Relaxed structures from a DFT study of interstitial Ru in GaN (P63mc)

They can include metastable forms and reference structures, such as a clean host or a free molecule. Learned potentials proposed many of the starting structures, and made any amorphous part.

A periodic cell (Ga70N70Ru, charge +4, atomic moments summing to 1.8 μB), relaxed in r2SCAN:
141
Lattice="9.5516 5.5146 -5.1844 3.1839 11.0292 5.1844 11.1435 -2.7573 5.1844" pbc="T T T"
Ru 9.55 5.808 -4.334
N 8.014 4.642 -3.29
N 11.081 4.645 -3.286
N 9.553 7.252 -3.105
Ga 6.325 3.655 -2.591
Ga 9.548 3.595 -2.531
Ga 7.785 6.445 -2.442
Ga 11.315 6.446 -2.435
N 6.378 3.675 -0.659
N 12.723 3.69 -0.669
N 9.56 9.168 -0.656
N 1.579 0.866 -0.589
N 9.551 3.68 -0.627
N 15.921 3.664 -0.637
N 7.948 6.42 -0.572
N 11.164 6.424 -0.561
N 14.335 6.433 -0.628
N 12.74 9.185 -0.625
N 11.144 11.942 -0.635
Ga 3.211 1.847 0.033
Ga 6.369 1.835 0.001
Ga 9.523 1.833 -0.015
Ga 12.74 1.849 -0.034
Ga 4.779 4.588 0.006
Ga 7.955 4.571 0.037
Ga 11.145 4.573 0.041
Ga 14.322 4.602 0
Ga 17.476 4.603 0.03
Ga 6.332 7.345 0.033
Ga 9.554 7.353 0.034
Ga 15.924 7.354 0.015
Ga 7.96 10.084 -0.007
Ga 11.152 10.094 0.011
Ga 14.331 10.102 0.018
Ga 12.733 12.832 0.027
Ga 12.773 7.368 0.056
N 4.769 -0.91 1.946
N 6.374 1.84 1.948
N 15.923 1.838 1.942
N 9.508 1.869 1.922
N 12.786 1.879 1.909
N 1.598 4.569 1.946
N 14.325 4.607 1.945
N 19.102 7.316 1.942
N 7.985 10.112 1.94
N 9.565 12.873 1.94
N 3.215 1.848 1.968
N 4.78 4.588 1.953
N 7.949 4.589 1.964
N 11.141 4.586 1.973
N 17.474 4.6 1.966
N 6.368 7.325 1.962
N 9.551 7.345 1.967
N 12.741 7.355 1.992
N 15.919 7.355 1.968
N 11.151 10.096 1.959
N 14.327 10.104 1.973
N 17.5 10.096 1.965
N 12.732 12.846 1.968
N 15.896 12.874 1.954
Ga 11.15 1.105 2.459
Ga 6.427 9.151 2.541
Ga 4.815 0.922 2.613
Ga 7.954 0.924 2.597
Ga 14.329 0.917 2.592
Ga 3.204 3.691 2.616
Ga 6.366 3.673 2.61
Ga 9.533 3.696 2.606
Ga 12.749 3.704 2.603
Ga 15.876 3.67 2.605
Ga 4.779 6.418 2.605
Ga 7.965 6.417 2.6
Ga 11.143 6.429 2.605
Ga 14.334 6.434 2.609
Ga 17.495 6.443 2.609
Ga 20.699 6.479 2.594
Ga 9.565 9.18 2.596
Ga 12.742 9.191 2.622
Ga 15.911 9.186 2.614
Ga 19.091 9.171 2.583
Ga 7.977 11.939 2.594
Ga 11.133 11.921 2.596
Ga 14.327 11.925 2.614
Ga 17.503 11.935 2.583
Ga 15.955 14.692 2.586
Ga 11.143 -0.742 4.318
N 11.151 1.078 4.444
N 7.968 0.898 4.548
N 14.323 0.898 4.542
N 9.543 3.673 4.548
N 12.752 3.681 4.548
N 15.91 3.66 4.55
N 7.973 6.401 4.547
N 6.494 9.107 4.497
N 9.576 9.178 4.545
N 19.081 9.151 4.533
N 7.95 11.942 4.545
N 11.13 11.937 4.542
N 17.488 11.933 4.531
N 20.568 11.858 4.486
N 9.562 -1.891 4.596
N 6.365 3.669 4.557
N 4.772 6.435 4.557
N 11.144 6.417 4.555
N 14.332 6.422 4.563
N 17.51 6.412 4.555
N 3.182 9.235 4.588
N 12.749 9.185 4.597
N 15.909 9.183 4.591
N 14.318 11.943 4.579
Ga 4.962 9.935 5.063
Ga 22.094 12.693 5.058
Ga 9.527 1.855 5.182
Ga 12.77 1.863 5.186
Ga 7.957 4.578 5.197
Ga 11.143 4.574 5.172
Ga 14.329 4.591 5.202
Ga 6.396 7.282 5.189
Ga 9.552 7.339 5.172
Ga 12.733 7.324 5.171
Ga 15.92 7.331 5.175
Ga 20.662 10.035 5.176
Ga 8.021 10.11 5.183
Ga 11.144 10.105 5.18
Ga 14.33 10.113 5.203
Ga 17.516 10.102 5.169
Ga 19.042 12.863 5.178
N 11.135 4.551 7.123
N 9.528 7.351 7.123
N 17.529 10.108 7.14
N 14.327 4.582 7.163
N 12.719 7.308 7.153
N 15.935 7.309 7.154
N 11.124 10.109 7.15
N 14.329 10.13 7.293
Ga 11.085 6.381 7.71
Ga 12.662 9.132 7.677
Ga 15.994 9.131 7.678
Ga 12.73 3.665 7.78
Ga 14.326 6.412 7.762
Ga 9.534 9.174 7.78

A periodic cell (Ga70N70Ru), relaxed in r2SCAN:
141
Lattice="9.5516 5.5146 -5.1844 3.1839 11.0292 5.1844 11.1435 -2.7573 5.1844" pbc="T T T"
Ru 9.545 6.009 -3.511
N 7.936 4.452 -3.26
N 11.155 4.453 -3.26
Ga 6.336 3.628 -2.581
Ga 9.547 3.575 -2.523
Ga 11.44 6.39 -2.355
Ga 7.65 6.384 -2.349
N 1.634 0.933 -0.734
N 6.357 3.664 -0.626
N 9.546 3.667 -0.598
N 12.742 3.675 -0.644
N 15.919 3.677 -0.635
N 14.354 6.434 -0.62
N 9.548 9.186 -0.638
N 12.741 9.19 -0.624
N 11.138 11.94 -0.636
N 7.877 6.427 -0.472
N 11.221 6.426 -0.474
Ga 3.178 1.832 0.006
Ga 6.368 1.826 0.009
Ga 9.541 1.82 -0.006
Ga 12.757 1.837 -0.025
Ga 4.768 4.593 0.015
Ga 11.152 4.558 0.045
Ga 14.33 4.593 0.005
Ga 17.523 4.587 0.004
Ga 9.548 7.339 -0.015
Ga 15.946 7.353 0.014
Ga 7.955 10.114 0.001
Ga 11.142 10.104 0.006
Ga 14.334 10.112 0.01
Ga 12.732 12.856 0.002
Ga 7.943 4.561 0.054
Ga 6.298 7.385 0.082
Ga 12.803 7.38 0.079
N 20.621 5.07 1.56
N 9.537 1.851 1.926
N 12.77 1.858 1.914
N 9.545 7.349 1.946
N 17.498 10.131 1.948
N 9.535 12.839 1.947
N 15.93 12.85 1.948
N 4.782 -0.92 1.96
N 3.287 1.849 1.973
N 6.41 1.842 1.959
N 15.918 1.835 1.956
N 1.625 4.648 1.952
N 4.784 4.601 1.965
N 7.95 4.591 1.989
N 11.127 4.582 1.98
N 14.287 4.606 1.952
N 17.408 4.605 1.969
N 6.343 7.367 2.008
N 12.751 7.362 2.005
N 15.919 7.357 1.962
N 19.061 7.425 1.951
N 7.952 10.105 1.95
N 11.134 10.092 1.954
N 14.328 10.1 1.958
N 12.731 12.809 1.955
Ga 11.156 0.974 2.489
Ga 4.856 0.914 2.611
Ga 7.985 0.912 2.599
Ga 14.325 0.912 2.591
Ga 3.19 3.695 2.606
Ga 6.365 3.672 2.611
Ga 9.537 3.672 2.612
Ga 12.719 3.676 2.6
Ga 15.839 3.67 2.604
Ga 4.762 6.435 2.616
Ga 7.953 6.44 2.593
Ga 11.137 6.433 2.584
Ga 14.337 6.434 2.605
Ga 17.51 6.452 2.599
Ga 20.685 6.587 2.609
Ga 6.36 9.207 2.606
Ga 9.54 9.181 2.587
Ga 12.733 9.202 2.603
Ga 15.922 9.195 2.588
Ga 19.088 9.236 2.587
Ga 7.95 11.937 2.595
Ga 11.126 11.925 2.583
Ga 14.339 11.933 2.585
Ga 17.521 11.954 2.582
Ga 15.945 14.671 2.59
N 9.51 -1.834 4.443
N 11.153 1.049 4.398
N 12.733 3.692 4.544
N 7.954 6.444 4.545
N 11.135 6.439 4.534
N 14.332 6.433 4.546
N 3.183 9.139 4.482
N 6.36 9.204 4.546
N 9.538 9.193 4.536
N 12.729 9.2 4.547
N 15.924 9.197 4.537
N 19.107 9.192 4.536
N 11.137 11.945 4.531
N 20.7 11.949 4.528
N 14.334 11.953 4.54
N 17.528 11.951 4.529
N 7.978 0.915 4.554
N 14.324 0.918 4.55
N 6.367 3.672 4.558
N 9.54 3.691 4.554
N 15.899 3.674 4.557
N 4.775 6.426 4.56
N 17.509 6.433 4.551
N 7.961 11.948 4.551
Ga 11.139 -0.811 4.865
Ga 4.734 10.113 5.145
Ga 22.321 12.861 5.138
Ga 9.566 1.852 5.183
Ga 12.735 1.856 5.178
Ga 7.954 4.609 5.184
Ga 11.137 4.605 5.179
Ga 14.312 4.599 5.188
Ga 6.362 7.366 5.181
Ga 9.547 7.359 5.177
Ga 12.73 7.351 5.155
Ga 15.917 7.359 5.169
Ga 7.95 10.112 5.188
Ga 11.125 10.112 5.167
Ga 14.327 10.111 5.166
Ga 17.522 10.117 5.166
Ga 20.694 10.115 5.18
Ga 19.116 12.867 5.181
N 11.143 4.609 7.131
N 14.334 4.599 7.128
N 12.735 7.345 7.099
N 9.555 7.36 7.128
N 15.921 7.351 7.11
N 11.123 10.122 7.108
N 14.329 10.125 7.117
N 17.53 10.12 7.108
Ga 14.329 6.434 7.736
Ga 12.711 9.185 7.698
Ga 15.944 9.191 7.706
Ga 12.744 3.712 7.78
Ga 11.146 6.444 7.765
Ga 9.559 9.189 7.781

A periodic cell (Ga70N70Ru, charge -1, atomic moments summing to 0.9 μB), relaxed in r2SCAN:
141
Lattice="9.5516 5.5146 -5.1844 3.1839 11.0292 5.1844 11.1435 -2.7573 5.1844" pbc="T T T"
Ru 9.965 5.391 -3.498
N 7.789 4.579 -3.265
N 9.419 7.496 -3.237
Ga 6.292 3.647 -2.584
Ga 9.462 3.431 -2.453
Ga 7.889 6.447 -2.534
Ga 11.333 6.709 -2.387
N 1.646 0.938 -0.742
N 6.348 3.662 -0.628
N 12.726 3.672 -0.65
N 15.9 3.669 -0.641
N 7.945 6.425 -0.6
N 14.332 6.434 -0.625
N 9.55 9.203 -0.63
N 12.746 9.215 -0.621
N 11.141 11.944 -0.637
N 9.524 3.611 -0.541
N 11.19 6.51 -0.486
Ga 3.175 1.834 0.007
Ga 6.36 1.827 0.016
Ga 9.544 1.774 0.047
Ga 12.73 1.83 -0.013
Ga 4.768 4.598 0.005
Ga 7.939 4.581 0.013
Ga 11.129 4.602 -0.036
Ga 14.312 4.589 -0.001
Ga 17.499 4.586 -0.003
Ga 6.349 7.35 -0.005
Ga 9.529 7.372 0.021
Ga 15.927 7.351 0.007
Ga 7.961 10.122 -0.013
Ga 11.139 10.116 0.011
Ga 14.339 10.131 0.011
Ga 12.735 12.888 0.018
Ga 12.794 7.398 0.08
N 14.376 14.864 1.655
N 12.714 1.827 1.94
N 15.865 1.828 1.95
N 11.132 4.587 1.932
N 14.303 4.589 1.949
N 17.464 4.599 1.95
N 6.369 7.348 1.934
N 19.093 7.373 1.945
N 7.966 10.114 1.929
N 17.528 10.071 1.942
N 4.773 -0.923 1.953
N 6.387 1.836 1.966
N 9.55 1.806 1.982
N 3.309 1.968 1.963
N 1.602 4.619 1.958
N 4.811 4.645 1.956
N 7.956 4.582 1.963
N 9.528 7.336 1.966
N 15.916 7.345 1.956
N 12.751 7.355 2.006
N 11.116 10.053 1.958
N 14.33 10.089 1.956
N 12.654 12.71 1.964
N 15.995 12.744 1.958
N 9.519 12.84 1.955
Ga 6.388 9.182 2.534
Ga 4.804 0.915 2.605
Ga 7.96 0.899 2.608
Ga 11.145 0.892 2.6
Ga 14.295 0.908 2.592
Ga 6.369 3.675 2.601
Ga 9.551 3.659 2.581
Ga 12.714 3.664 2.577
Ga 15.891 3.663 2.579
Ga 3.228 3.771 2.61
Ga 7.943 6.417 2.597
Ga 11.135 6.423 2.574
Ga 14.336 6.419 2.602
Ga 17.514 6.432 2.58
Ga 4.783 6.468 2.603
Ga 20.685 6.492 2.603
Ga 9.526 9.163 2.598
Ga 12.733 9.196 2.603
Ga 15.925 9.181 2.584
Ga 19.115 9.19 2.582
Ga 7.932 11.937 2.597
Ga 11.073 11.871 2.608
Ga 14.339 11.937 2.574
Ga 17.558 11.892 2.593
Ga 15.952 14.609 2.578
N 3.14 9.147 4.437
N 9.5 -1.823 4.476
N 11.151 0.89 4.54
N 14.327 0.92 4.546
N 9.555 3.656 4.534
N 12.727 3.658 4.529
N 15.914 3.669 4.529
N 7.958 6.411 4.542
N 11.137 6.417 4.526
N 14.328 6.418 4.545
N 17.517 6.429 4.534
N 6.444 9.15 4.452
N 9.547 9.171 4.545
N 12.728 9.19 4.544
N 15.923 9.185 4.533
N 19.11 9.193 4.529
N 14.323 11.94 4.534
N 17.514 11.941 4.541
N 20.685 11.942 4.525
N 7.955 0.913 4.555
N 6.364 3.672 4.551
N 4.777 6.446 4.553
N 7.959 11.942 4.553
N 11.124 11.924 4.559
Ga 4.822 10.033 5.005
Ga 11.14 -0.989 5.169
Ga 9.565 1.814 5.177
Ga 12.727 1.819 5.186
Ga 7.968 4.58 5.178
Ga 11.142 4.581 5.17
Ga 14.317 4.573 5.165
Ga 9.545 7.332 5.176
Ga 12.725 7.344 5.152
Ga 15.92 7.345 5.163
Ga 6.372 7.356 5.205
Ga 7.958 10.102 5.181
Ga 11.126 10.089 5.186
Ga 14.326 10.103 5.162
Ga 17.52 10.109 5.166
Ga 20.697 10.115 5.184
Ga 19.102 12.858 5.184
Ga 22.291 12.89 5.152
N 11.15 4.596 7.121
N 14.328 4.58 7.105
N 9.563 7.341 7.127
N 15.921 7.341 7.106
N 12.723 7.353 7.092
N 11.123 10.104 7.126
N 14.317 10.101 7.103
N 17.515 10.112 7.105
Ga 14.306 6.422 7.71
Ga 12.722 9.187 7.737
Ga 15.922 9.195 7.715
Ga 12.739 3.695 7.782
Ga 11.152 6.431 7.765
Ga 9.546 9.175 7.776

A periodic cell (Ga70N70Ru, charge +1, atomic moments summing to 1 μB), relaxed in r2SCAN:
141
Lattice="9.5516 5.5146 -5.1844 3.1839 11.0292 5.1844 11.1435 -2.7573 5.1844" pbc="T T T"
Ru 9.569 5.506 -4.396
N 11.27 4.519 -3.157
N 7.93 4.6 -3.206
N 9.535 7.375 -3.203
Ga 9.578 3.63 -2.553
Ga 6.339 3.671 -2.595
Ga 11.202 6.432 -2.55
Ga 7.889 6.475 -2.544
N 9.551 9.195 -0.651
N 1.582 0.917 -0.605
N 6.352 3.686 -0.649
N 9.549 3.681 -0.625
N 12.748 3.664 -0.612
N 15.886 3.676 -0.645
N 7.946 6.443 -0.619
N 11.144 6.433 -0.621
N 14.316 6.439 -0.637
N 12.728 9.198 -0.638
N 11.134 11.956 -0.639
Ga 3.181 1.848 0.023
Ga 9.533 1.84 -0.009
Ga 12.723 1.833 0.002
Ga 6.356 1.853 -0.001
Ga 4.766 4.606 0.004
Ga 7.947 4.597 -0.009
Ga 11.15 4.59 -0.001
Ga 14.314 4.608 0.015
Ga 17.438 4.641 -0.001
Ga 6.348 7.355 -0.001
Ga 9.549 7.358 -0.008
Ga 12.732 7.363 0.011
Ga 15.894 7.376 -0.001
Ga 7.956 10.104 -0.017
Ga 11.139 10.113 0
Ga 14.317 10.117 0.002
Ga 12.725 12.868 0.017
N 4.804 -0.917 1.948
N 15.9 1.841 1.947
N 6.356 1.854 1.948
N 9.529 1.853 1.936
N 12.74 1.85 1.948
N 1.591 4.608 1.947
N 7.945 4.599 1.939
N 17.474 4.614 1.949
N 6.36 7.346 1.942
N 9.546 7.355 1.943
N 19.095 7.352 1.943
N 7.969 10.118 1.931
N 11.141 10.116 1.948
N 17.51 10.1 1.946
N 15.935 12.839 1.949
N 9.535 12.871 1.944
N 3.197 1.851 1.965
N 4.765 4.611 1.954
N 11.138 4.598 1.95
N 14.318 4.61 1.96
N 12.731 7.361 1.959
N 15.908 7.364 1.951
N 14.325 10.113 1.953
N 12.731 12.853 1.96
Ga 11.131 0.965 2.53
Ga 6.397 9.18 2.534
Ga 4.784 0.92 2.599
Ga 7.943 0.934 2.582
Ga 14.313 0.916 2.599
Ga 3.182 3.69 2.598
Ga 6.356 3.689 2.59
Ga 9.537 3.691 2.576
Ga 12.731 3.689 2.589
Ga 15.893 3.68 2.596
Ga 4.769 6.445 2.596
Ga 7.957 6.432 2.576
Ga 11.139 6.438 2.584
Ga 14.322 6.446 2.597
Ga 17.494 6.45 2.59
Ga 20.696 6.459 2.587
Ga 9.554 9.191 2.575
Ga 12.733 9.198 2.591
Ga 15.914 9.196 2.593
Ga 19.096 9.189 2.586
Ga 7.948 11.945 2.594
Ga 14.331 11.943 2.594
Ga 17.516 11.926 2.59
Ga 11.127 11.95 2.586
Ga 16.009 14.653 2.636
N 9.424 -1.763 4.449
N 14.317 0.921 4.549
N 7.933 0.953 4.536
N 11.128 1.064 4.486
N 6.355 3.693 4.542
N 9.539 3.702 4.527
N 12.742 3.701 4.54
N 15.904 3.682 4.545
N 4.77 6.446 4.55
N 7.975 6.416 4.526
N 11.144 6.439 4.539
N 17.5 6.434 4.543
N 6.516 9.109 4.484
N 9.578 9.189 4.521
N 12.738 9.198 4.546
N 15.912 9.192 4.547
N 19.082 9.178 4.536
N 7.95 11.949 4.547
N 17.479 11.93 4.541
N 20.562 11.889 4.482
N 11.126 11.963 4.531
N 14.314 11.954 4.547
N 14.326 6.447 4.55
N 3.182 9.203 4.575
Ga 11.042 -0.692 5.027
Ga 22.044 12.841 5.019
Ga 5.029 9.962 5.134
Ga 9.504 1.894 5.179
Ga 12.755 1.882 5.183
Ga 7.953 4.596 5.178
Ga 11.137 4.6 5.163
Ga 14.323 4.617 5.191
Ga 6.398 7.292 5.186
Ga 9.549 7.357 5.16
Ga 12.73 7.358 5.174
Ga 15.913 7.36 5.184
Ga 8.031 10.119 5.189
Ga 11.146 10.126 5.154
Ga 14.326 10.116 5.176
Ga 17.498 10.1 5.191
Ga 20.665 10.073 5.183
Ga 19.029 12.875 5.183
N 11.135 4.583 7.116
N 9.533 7.359 7.113
N 12.721 7.357 7.141
N 11.119 10.137 7.097
N 14.323 10.127 7.141
N 14.321 4.615 7.15
N 15.923 7.354 7.151
N 17.495 10.105 7.151
Ga 11.105 6.418 7.709
Ga 12.698 9.221 7.704
Ga 12.73 3.69 7.777
Ga 14.323 6.451 7.783
Ga 9.566 9.192 7.77
Ga 15.903 9.189 7.786

A periodic cell (Ga70N70Ru, charge +3, atomic moments summing to 0.9 μB), relaxed in r2SCAN:
141
Lattice="9.5516 5.5146 -5.1844 3.1839 11.0292 5.1844 11.1435 -2.7573 5.1844" pbc="T T T"
Ru 9.575 5.53 -4.424
N 11.088 4.611 -3.264
N 9.537 7.298 -3.266
N 7.981 4.608 -3.247
Ga 6.333 3.658 -2.592
Ga 9.539 3.572 -2.509
Ga 7.862 6.476 -2.51
Ga 11.239 6.488 -2.516
N 6.371 3.679 -0.658
N 12.727 3.69 -0.673
N 9.56 9.177 -0.674
N 1.589 0.918 -0.604
N 9.549 3.674 -0.611
N 15.922 3.671 -0.639
N 7.957 6.432 -0.612
N 11.15 6.437 -0.617
N 14.332 6.438 -0.64
N 12.742 9.192 -0.639
N 11.141 11.953 -0.64
Ga 6.373 1.842 -0.001
Ga 9.532 1.825 0.002
Ga 12.719 1.848 -0.024
Ga 3.223 1.861 0.022
Ga 4.781 4.599 0
Ga 7.95 4.591 0.016
Ga 11.147 4.593 0.014
Ga 14.322 4.608 -0.004
Ga 17.484 4.605 0.027
Ga 6.346 7.343 0.002
Ga 9.551 7.357 0.013
Ga 12.757 7.366 0.025
Ga 15.917 7.358 0.01
Ga 7.96 10.091 -0.024
Ga 11.152 10.1 -0.004
Ga 14.331 10.107 0.01
Ga 12.73 12.84 0.027
N 4.776 -0.91 1.942
N 6.376 1.841 1.948
N 15.918 1.839 1.941
N 9.531 1.851 1.94
N 12.753 1.864 1.925
N 1.6 4.593 1.942
N 4.781 4.603 1.948
N 7.951 4.592 1.948
N 14.323 4.607 1.942
N 6.368 7.331 1.94
N 19.101 7.337 1.94
N 7.99 10.115 1.925
N 11.15 10.103 1.942
N 17.508 10.109 1.949
N 9.551 12.868 1.94
N 15.904 12.875 1.941
N 3.212 1.855 1.96
N 11.14 4.599 1.951
N 17.479 4.604 1.964
N 9.552 7.35 1.951
N 12.738 7.356 1.965
N 15.919 7.359 1.96
N 14.332 10.109 1.96
N 12.726 12.838 1.964
Ga 11.145 0.988 2.506
Ga 6.427 9.16 2.506
Ga 4.805 0.925 2.603
Ga 7.959 0.921 2.594
Ga 14.32 0.923 2.586
Ga 3.203 3.7 2.603
Ga 6.367 3.677 2.597
Ga 9.543 3.689 2.584
Ga 12.738 3.699 2.586
Ga 15.885 3.676 2.597
Ga 4.776 6.434 2.594
Ga 7.965 6.422 2.584
Ga 11.146 6.437 2.595
Ga 14.329 6.44 2.599
Ga 17.496 6.448 2.602
Ga 20.7 6.468 2.576
Ga 9.571 9.184 2.586
Ga 12.741 9.192 2.599
Ga 15.92 9.192 2.6
Ga 19.094 9.188 2.581
Ga 7.959 11.942 2.586
Ga 11.125 11.921 2.596
Ga 14.331 11.931 2.602
Ga 17.504 11.943 2.582
Ga 15.951 14.694 2.577
N 7.967 0.909 4.547
N 14.325 0.918 4.539
N 11.151 1.114 4.472
N 6.367 3.676 4.546
N 9.543 3.701 4.531
N 12.755 3.717 4.536
N 15.907 3.671 4.544
N 4.771 6.445 4.548
N 7.977 6.414 4.531
N 11.151 6.438 4.547
N 6.539 9.1 4.472
N 9.596 9.188 4.536
N 19.076 9.161 4.532
N 7.958 11.947 4.539
N 11.133 11.94 4.544
N 17.472 11.939 4.533
N 20.533 11.855 4.472
N 9.588 -1.866 4.597
N 14.335 6.446 4.558
N 17.505 6.42 4.551
N 3.178 9.237 4.597
N 12.75 9.191 4.558
N 15.915 9.188 4.56
N 14.312 11.95 4.551
Ga 11.16 -0.63 4.966
Ga 5.033 9.981 4.969
Ga 22.022 12.715 5.07
Ga 9.507 1.9 5.181
Ga 12.788 1.914 5.182
Ga 7.957 4.595 5.182
Ga 11.142 4.6 5.161
Ga 14.335 4.619 5.193
Ga 6.399 7.285 5.181
Ga 9.554 7.351 5.161
Ga 12.736 7.354 5.179
Ga 15.922 7.354 5.182
Ga 20.656 10.037 5.179
Ga 8.05 10.119 5.182
Ga 11.167 10.106 5.193
Ga 14.33 10.113 5.182
Ga 17.503 10.105 5.177
Ga 19.02 12.87 5.179
N 11.137 4.572 7.112
N 9.527 7.361 7.113
N 17.51 10.11 7.145
N 14.324 4.606 7.159
N 12.72 7.346 7.161
N 15.934 7.345 7.169
N 11.149 10.104 7.16
N 14.327 10.129 7.168
Ga 11.092 6.405 7.698
Ga 15.924 9.195 7.738
Ga 12.728 3.682 7.776
Ga 14.321 6.439 7.754
Ga 9.551 9.183 7.776
Ga 12.735 9.185 7.754

A periodic cell (Ga36N36Ru, charge +4, net moment 2 μB), relaxed in HSE06:
73
Lattice="9.5516 0 0 4.7758 8.2719 0 0 0 10.3689" pbc="T T T"
Ga 3.195 1.852 0.039
Ga 6.342 1.852 0.038
Ga 4.768 4.574 0.02
Ga 7.951 4.563 0
Ru 9.54 0.317 0.885
N 7.943 4.599 1.944
N 11.138 4.596 1.942
N 6.278 7.43 1.908
N 9.54 7.372 1.936
N 12.804 7.427 1.901
N 3.186 1.855 1.976
N 6.344 1.856 1.975
N 4.765 4.595 1.956
N 9.548 1.749 2.075
Ga 4.766 0.932 2.617
Ga 3.187 3.687 2.615
Ga 6.343 3.689 2.616
Ga 9.539 3.733 2.606
Ga 7.982 6.43 2.587
Ga 11.094 6.428 2.588
Ga 4.766 6.359 2.669
Ga 1.746 0.941 2.776
Ga 7.784 0.94 2.775
N 3.19 3.678 4.55
N 9.543 3.67 4.545
N 7.942 6.454 4.509
N 11.147 6.454 4.509
N 4.769 0.933 4.554
N 6.347 3.678 4.551
N 4.768 6.433 4.576
N 1.591 0.925 4.659
N 7.946 0.926 4.658
Ga 7.926 4.607 5.137
Ga 11.162 4.606 5.137
Ga 3.213 1.867 5.228
Ga 6.324 1.868 5.229
Ga 9.544 1.862 5.226
Ga 4.768 4.59 5.217
Ga 6.361 7.327 5.206
Ga 12.727 7.327 5.206
Ga 9.544 7.371 5.162
N 7.91 4.61 7.075
N 11.168 4.608 7.074
N 9.54 7.361 7.108
N 3.186 1.841 7.176
N 6.342 1.842 7.177
N 4.763 4.593 7.17
N 6.358 7.322 7.159
N 12.722 7.322 7.159
N 9.54 1.854 7.296
Ga 9.538 3.841 7.63
Ga 1.651 0.863 7.689
Ga 7.879 0.864 7.688
Ga 7.978 6.418 7.716
Ga 11.103 6.418 7.715
Ga 4.765 0.909 7.798
Ga 3.174 3.683 7.786
Ga 6.353 3.684 7.787
Ga 4.765 6.419 7.773
Ga 9.544 1.995 9.485
N 9.542 3.802 9.616
N 3.172 3.672 9.741
N 6.366 3.673 9.742
N 8.037 6.369 9.672
N 11.051 6.37 9.672
N 1.556 0.879 9.808
N 4.769 0.917 9.751
N 7.982 0.876 9.809
N 4.769 6.489 9.784
Ga 6.525 7.202 10.249
Ga 12.564 7.199 10.246
Ga 11.135 4.562 10.366
Ga 9.544 7.361 10.361

A periodic cell (Ga36N36Ru, charge +3, net moment 1 μB), relaxed in HSE06:
73
Lattice="9.5516 0 0 4.7758 8.2719 0 0 0 10.3689" pbc="T T T"
Ga 6.377 1.85 0.022
Ga 3.236 1.863 0.019
Ga 4.795 4.59 0.022
Ru 0.049 0.024 0.789
N 9.547 1.775 1.912
N 7.964 4.593 1.932
N 11.16 4.592 1.931
N 6.316 7.373 1.909
N 9.562 7.361 1.93
N 12.788 7.379 1.933
N 3.208 1.847 1.956
N 6.364 1.847 1.957
N 4.787 4.58 1.957
Ga 4.788 0.928 2.608
Ga 3.202 3.675 2.608
Ga 6.37 3.673 2.609
Ga 9.563 3.699 2.578
Ga 7.989 6.425 2.578
Ga 11.131 6.422 2.592
Ga 1.691 0.971 2.681
Ga 7.878 0.96 2.692
Ga 4.775 6.336 2.69
N 4.792 0.935 4.545
N 3.21 3.676 4.545
N 6.372 3.674 4.547
N 9.567 3.665 4.508
N 7.961 6.447 4.508
N 11.167 6.443 4.518
N 1.608 0.924 4.581
N 7.968 0.925 4.593
N 4.789 6.431 4.592
Ga 7.963 4.593 5.135
Ga 11.17 4.593 5.141
Ga 9.566 7.37 5.141
Ga 9.562 1.848 5.196
Ga 3.215 1.852 5.207
Ga 6.37 1.851 5.217
Ga 4.791 4.585 5.216
Ga 6.385 7.351 5.196
Ga 12.744 7.354 5.2
N 7.96 4.589 7.077
N 11.171 4.592 7.083
N 9.568 7.368 7.083
N 3.199 1.841 7.161
N 6.389 1.837 7.172
N 9.567 1.847 7.163
N 4.79 4.605 7.172
N 6.389 7.353 7.162
N 12.744 7.351 7.161
Ga 1.612 0.925 7.74
Ga 9.565 3.725 7.666
Ga 8.013 6.412 7.666
Ga 11.127 6.418 7.681
Ga 4.793 0.917 7.769
Ga 7.978 0.914 7.754
Ga 3.196 3.683 7.769
Ga 6.385 3.68 7.77
Ga 4.786 6.443 7.753
N 9.566 3.824 9.63
N 8.098 6.365 9.63
N 11.054 6.376 9.639
N 4.803 0.922 9.729
N 3.204 3.691 9.73
N 6.388 3.682 9.731
N 1.604 0.92 9.778
N 8.032 0.887 9.795
N 4.79 6.504 9.794
Ga 9.59 2.1 10.139
Ga 6.618 7.248 10.139
Ga 12.52 7.223 10.254
Ga 7.959 4.59 10.362
Ga 11.176 4.595 10.358
Ga 9.571 7.374 10.357

A periodic cell (Ga36N36Ru, charge +2), relaxed in HSE06:
73
Lattice="9.5516 0 0 4.7758 8.2719 0 0 0 10.3689" pbc="T T T"
Ga 3.209 1.848 0.021
Ga 6.376 1.847 0.02
Ga 4.792 4.591 0.019
Ru 0.018 0.011 0.73
N 9.571 1.818 1.941
N 7.973 4.598 1.935
N 11.16 4.598 1.933
N 6.363 7.373 1.937
N 9.566 7.357 1.933
N 12.774 7.371 1.93
N 3.213 1.85 1.96
N 6.371 1.849 1.96
N 4.791 4.586 1.959
Ga 4.791 0.926 2.604
Ga 3.202 3.679 2.604
Ga 6.38 3.678 2.605
Ga 9.567 3.689 2.583
Ga 7.982 6.433 2.581
Ga 11.152 6.433 2.58
Ga 1.67 0.96 2.664
Ga 7.915 0.96 2.661
Ga 4.792 6.368 2.66
N 4.795 0.934 4.545
N 3.21 3.679 4.545
N 6.379 3.679 4.546
N 9.57 3.677 4.517
N 7.973 6.443 4.515
N 11.168 6.444 4.514
N 1.617 0.93 4.582
N 7.973 0.929 4.579
N 4.795 6.434 4.578
Ga 7.971 4.598 5.146
Ga 11.169 4.598 5.146
Ga 9.57 7.367 5.146
Ga 9.571 1.85 5.187
Ga 3.213 1.851 5.209
Ga 6.377 1.85 5.209
Ga 4.794 4.591 5.209
Ga 6.391 7.357 5.187
Ga 12.749 7.357 5.187
N 7.958 4.588 7.09
N 11.17 4.587 7.088
N 6.383 7.352 7.149
N 9.564 7.37 7.089
N 12.744 7.351 7.149
N 3.193 1.837 7.163
N 6.385 1.836 7.163
N 9.564 1.842 7.15
N 4.788 4.603 7.163
Ga 9.564 3.71 7.677
Ga 8.001 6.418 7.676
Ga 11.127 6.418 7.676
Ga 1.601 0.917 7.764
Ga 4.789 0.92 7.773
Ga 7.977 0.917 7.764
Ga 3.196 3.678 7.773
Ga 6.381 3.678 7.773
Ga 4.788 6.441 7.765
N 9.566 3.813 9.634
N 8.092 6.368 9.633
N 11.043 6.37 9.631
N 4.793 0.924 9.732
N 3.201 3.68 9.733
N 6.383 3.68 9.733
N 1.59 0.911 9.769
N 7.994 0.909 9.766
N 4.789 6.463 9.767
Ga 9.57 2.106 10.225
Ga 6.618 7.225 10.226
Ga 12.519 7.223 10.219
Ga 7.961 4.59 10.363
Ga 11.173 4.591 10.36
Ga 9.568 7.373 10.359
